Relaxed structures: Sn

In pure Sn, a fraction x of the Sn atoms was replaced by Si. Every composition used one cell of 4 atoms, and the atoms and the lattice relaxed.

Sn (I41/amd), relaxed in PBEsol (VASP):
{"group": "I4_1/amd", "origin": 2, "cell": {"a": 5.818, "c": 3.168}, "sites": [["Sn", "4b", 0, 0.25, 0.375]]}

Sn (I41/amd), relaxed in rSCAN (GPAW):
{"group": "I4_1/amd", "origin": 2, "cell": {"a": 5.859, "c": 3.202}, "sites": [["Sn", "4b", 0, 0.25, 0.375]]}

Sn3Si (P-4m2), unstable to distortion according to a learned potential, relaxed in PBEsol (VASP):
{"group": "P-4m2", "cell": {"a": 5.591, "c": 3.085}, "sites": [["Si", "1c", 0.5, 0.5, 0.5], ["Sn", "1a", 0, 0, 0], ["Sn", "2g", 0, 0.5, 0.3377]]}

Sn3Si (P-4m2), unstable to distortion according to a learned potential, relaxed in rSCAN (GPAW):
{"group": "P-4m2", "cell": {"a": 5.619, "c": 3.119}, "sites": [["Si", "1c", 0.5, 0.5, 0.5], ["Sn", "1a", 0, 0, 0], ["Sn", "2g", 0, 0.5, 0.3243]]}

SnSi (I-4m2), relaxed in PBEsol (VASP):
{"group": "I-4m2", "cell": {"a": 5.34, "c": 2.95}, "sites": [["Si", "2c", 0, 0.5, 0.25], ["Sn", "2a", 0, 0, 0]]}

SnSi (I-4m2), relaxed in PBE (GPAW):
{"group": "I-4m2", "cell": {"a": 5.398, "c": 3.004}, "sites": [["Si", "2c", 0, 0.5, 0.25], ["Sn", "2a", 0, 0, 0]]}

SnSi (I-4m2), relaxed in rSCAN (GPAW):
{"group": "I-4m2", "cell": {"a": 5.36, "c": 2.984}, "sites": [["Si", "2c", 0, 0.5, 0.25], ["Sn", "2a", 0, 0, 0]]}

SnSi3 (P-4m2), unstable to distortion according to a learned potential, relaxed in PBEsol (VASP):
{"group": "P-4m2", "cell": {"a": 5.074, "c": 2.819}, "sites": [["Si", "1a", 0, 0, 0], ["Si", "2g", 0, 0.5, 0.8354], ["Sn", "1c", 0.5, 0.5, 0.5]]}

SnSi3 (P-4m2), unstable to distortion according to a learned potential, relaxed in rSCAN (GPAW):
{"group": "P-4m2", "cell": {"a": 5.095, "c": 2.841}, "sites": [["Si", "1a", 0, 0, 0], ["Si", "2g", 0, 0.5, 0.8243], ["Sn", "1c", 0.5, 0.5, 0.5]]}

Si (I41/amd), relaxed in rSCAN (GPAW):
{"group": "I4_1/amd", "origin": 2, "cell": {"a": 4.824, "c": 2.606}, "sites": [["Si", "4b", 0, 0.25, 0.375]]}
